Computed properties of Mn2CoNi (Cmmm)

Mn2CoNi was derived from Mn2FeNi (Cmmm; itself made from Fe by substitution) by replacing Fe by Co.

Method
The geometry is from PBEsol (Quantum ESPRESSO, 45 Ry cutoff) under symmetry constraints. Single-point runs followed with r2SCAN (VASP) and r2SCAN-L (VASP). Values from the machine-learned potential PET-OMat-S follow a separate relaxation.

Computing times, on virtual CPUs of a shared AMD EPYC server
Method | k-points | One run
PBEsol (Quantum ESPRESSO) | 9×9×15 | 3.5 min on 8 CPUs
r2SCAN (VASP) | 9×9×15 | not given
r2SCAN-L (VASP) | 9×9×15 | not given
RPA@PBEsol (VASP) | n/a | not given
PET-OMat-S | n/a | under 1 s on 1 CPU
PBEsol+DMFT (w2dynamics) | 16×10×10 | not given
One run is the wall time to compute the 4-atom cell from scratch, at fixed geometry with those k-points, plus any analysis of its bands, orbitals and charges, which differs between methods. The RPA's time for a cell covers about twenty starts of its program, on the primitive cell and several k-meshes, which count as one run. DMFT's k-points and times are for primitive cells, which can have fewer atoms, and one run covers its bands and all the iterations of its loop.

The formation energy's elemental references include antiferromagnetic fcc Mn. r2SCAN-L is an orbital-free form of r2SCAN, which takes the density's Laplacian in place of the kinetic energy density. The density of states is a broadened average over interpolated bands, and can be 20% or more from the value at the Fermi level itself. The spins were started parallel, and another order may lie lower.

Properties
Property | Method and value
Formation energy (eV/atom) | PBEsol gives 0.039, PET-OMat-S gives 0.015
Spin moment per atom (μB) | PBEsol gives 0.62, r2SCAN gives 2.12, r2SCAN-L gives 0.80
Volume per atom (Å³) | PBEsol gives 10.26, PET-OMat-S gives 10.60
Bulk modulus (GPa) | PET-OMat-S gives 154
Density of states within 0.4 eV of E_F (states/eV per atom) | PBEsol gives 1.44, r2SCAN gives 1.12, r2SCAN-L gives 1.22

It has no band gap in PBEsol, and the states at the Fermi level are mainly Mn d and Co d. The force field MEAM disagrees on the volume per atom, giving 11.57 Å³. Dynamical mean-field theory (PBEsol+DMFT in w2dynamics; U = 7.3 eV and J = 0.88 eV on Co d; U = 6 eV and J = 0.76 eV on Mn d; U = 8.5 eV and J = 0.93 eV on Ni d) describes the paramagnet at 600 K. Such results depend on U and J. The paramagnet is a metal whose quasiparticles are damped, so its mass enhancement is rough. It has a mass enhancement of 2.7 and unscreened d moments of up to 1.5 μB.

Stability
At 0 K, PET-OMat-S finds no imaginary vibration in a supercell of 64 atoms. In PBEsol it is unstable against its elements. The RPA's numerical error is about 5 meV per atom in a crystal with a clear gap and 15 in one without (40 in a magnetic metal), or at times three times that, so it doesn't resolve smaller differences. Its formation energies count from magnetic elements whose own energies can be 0.1 to 0.2 eV per atom off. In RPA@PBEsol (VASP), at the PBEsol geometry and so with some strain energy, this crystal's formation energy from the elements is 0.096 eV/atom.

Structure
data_Mn2CoNi
_symmetry_space_group_name_H-M 'Cmmm'
_symmetry_Int_Tables_number 65
_cell_length_a 4.838
_cell_length_b 7.007
_cell_length_c 2.421
_cell_angle_alpha 90
_cell_angle_beta 90
_cell_angle_gamma 90
loop_
_atom_site_label
_atom_site_fract_x
_atom_site_fract_y
_atom_site_fract_z
Mn1 0.25 0.25 0.5
Co1 0 0 0
Ni1 0 0.5 0